Relaxed structures: HfZrCrN3

One point defect at a time was put into HfZrCrN3: Cr vacancy; Cr-on-Zr antisite; H interstitial. The perfect cell has 24 atoms. Its lattice was held, and the atoms relaxed.

A neutral Cr vacancy in HfZrCrN3 (P3m1), 24-atom cell, spin-polarized, relaxed in PBE (VASP):
{"group": "P3m1", "cell": {"a": 6.349, "c": 7.452}, "sites": [["Cr", "3d", 0.5006, 0.0012, 0.8262], ["Hf", "1b", "1/3", "2/3", 0.1587], ["Hf", "3d", 0.3283, 0.1641, 0.1401], ["N", "1a", 0, 0, 0.3274], ["N", "1b", "1/3", "2/3", 0.6952], ["N", "1c", "2/3", "1/3", 0.9843], ["N", "3d", 0.1727, 0.3454, 0.9952], ["N", "3d", 0.3455, 0.1727, 0.6828], ["N", "3d", 0.5007, 0.0014, 0.3274], ["Zr", "1c", "2/3", "1/3", 0.509], ["Zr", "3d", 0.1641, 0.3281, 0.5266]]}

A neutral Cr-on-Zr antisite in HfZrCrN3 (P3m1), 24-atom cell, spin-polarized, relaxed in PBE (VASP):
{"group": "P3m1", "cell": {"a": 6.349, "c": 7.452}, "sites": [["Cr", "1a", 0, 0, 0.4971], ["Cr", "1b", "1/3", "2/3", 0.8359], ["Cr", "3d", 0.3305, 0.1652, 0.8302], ["Hf", "1c", "2/3", "1/3", 0.1479], ["Hf", "3d", 0.1662, 0.3325, 0.1553], ["N", "1a", 0, 0, 0.9883], ["N", "1b", "1/3", "2/3", 0.3293], ["N", "1c", "2/3", "1/3", 0.6938], ["N", "3d", 0.0017, 0.5008, 0.9867], ["N", "3d", 0.1569, 0.3138, 0.6825], ["N", "3d", 0.3331, 0.1666, 0.3292], ["Zr", "3d", 0.0019, 0.5009, 0.5186]]}

A neutral H interstitial in HfZrCrN3 (P3m1), 24-atom cell, spin-polarized, relaxed in PBE (VASP):
{"group": "P3m1", "cell": {"a": 6.349, "c": 7.452}, "sites": [["Cr", "1c", "2/3", "1/3", 0.8289], ["Cr", "3d", 0.1663, 0.3326, 0.8319], ["H", "1a", 0, 0, 0.4164], ["Hf", "1a", 0, 0, 0.157], ["Hf", "3d", 0.0011, 0.5005, 0.149], ["N", "1a", 0, 0, 0.7061], ["N", "1b", "1/3", "2/3", 0.984], ["N", "1c", "2/3", "1/3", 0.3275], ["N", "3d", 0.1772, 0.3544, 0.3216], ["N", "3d", 0.3315, 0.1658, 0.9865], ["N", "3d", 0.5012, 0.0023, 0.691], ["Zr", "1b", "1/3", "2/3", 0.5164], ["Zr", "3d", 0.3295, 0.1648, 0.5152]]}
